Relaxed structures: Ru2PtGa4

One point defect at a time was put into Ru2PtGa4: Ru-on-Ga antisite; He interstitial. The perfect cell has 28 atoms. Its lattice was held, and the atoms relaxed.

Ru2PtGa4 (I4/mmm), relaxed in PBEsol:
{"group": "I4/mmm", "cell": {"a": 5.929, "c": 6.007}, "sites": [["Ga", "8f", 0.25, 0.25, 0.25], ["Pt", "2a", 0, 0, 0], ["Ru", "4c", 0, 0.5, 0]]}

A neutral Ru-on-Ga antisite in Ru2PtGa4 (I4/mmm), 28-atom cell, relaxed in r2SCAN:
{"group": "C2/m", "cell": {"a": 14.699, "b": 8.402, "c": 8.402, "beta": 124.86}, "sites": [["Ga", "2b", 0, 0.5, 0], ["Ga", "2c", 0, 0, 0.5], ["Ga", "2d", 0, 0.5, 0.5], ["Ga", "4e", 0.25, 0.25, 0], ["Ga", "4f", 0.25, 0.25, 0.5], ["Ga", "4i", 0.2363, 0, 0.2255], ["Ga", "4i", 0.2464, 0, 0.7511], ["Ga", "8j", 0.0075, 0.2289, 0.7624], ["Pt", "4i", 0.1247, 0.5, 0.8733], ["Pt", "4i", 0.1312, 0, 0.3871], ["Ru", "2a", 0, 0, 0], ["Ru", "8j", 0.1249, 0.2539, 0.628], ["Ru", "8j", 0.1259, 0.2594, 0.1285]]}

A neutral Ru-on-Ga antisite in Ru2PtGa4 (I4/mmm), 28-atom cell, relaxed in PBEsol:
{"group": "C2/m", "cell": {"a": 14.652, "b": 8.385, "c": 8.385, "beta": 124.91}, "sites": [["Ga", "2b", 0, 0.5, 0], ["Ga", "2c", 0, 0, 0.5], ["Ga", "2d", 0, 0.5, 0.5], ["Ga", "4e", 0.25, 0.25, 0], ["Ga", "4f", 0.25, 0.25, 0.5], ["Ga", "4i", 0.2358, 0, 0.2238], ["Ga", "4i", 0.2459, 0, 0.7514], ["Ga", "8j", 0.0074, 0.229, 0.7622], ["Pt", "4i", 0.1243, 0.5, 0.8728], ["Pt", "4i", 0.1312, 0, 0.3866], ["Ru", "2a", 0, 0, 0], ["Ru", "8j", 0.125, 0.254, 0.6279], ["Ru", "8j", 0.1257, 0.2595, 0.1284]]}

A neutral He interstitial in Ru2PtGa4 (I4/mmm), 28-atom cell, relaxed in r2SCAN:
{"group": "I4/mmm", "cell": {"a": 8.402, "c": 12.062}, "sites": [["Ga", "16n", 0, 0.2492, 0.1255], ["Ga", "16n", 0, 0.2583, 0.3717], ["He", "2b", 0, 0, 0.5], ["Pt", "4c", 0, 0.5, 0], ["Pt", "4e", 0, 0, 0.2536], ["Ru", "8f", 0.25, 0.25, 0.25], ["Ru", "8h", 0.2474, 0.2474, 0]]}

A neutral He interstitial in Ru2PtGa4 (I4/mmm), 28-atom cell, relaxed in PBEsol:
{"group": "I4/mmm", "cell": {"a": 8.385, "c": 12.015}, "sites": [["Ga", "16n", 0, 0.2493, 0.1255], ["Ga", "16n", 0, 0.2576, 0.372], ["He", "2b", 0, 0, 0.5], ["Pt", "4c", 0, 0.5, 0], ["Pt", "4e", 0, 0, 0.2532], ["Ru", "8f", 0.25, 0.25, 0.25], ["Ru", "8h", 0.2476, 0.2476, 0]]}
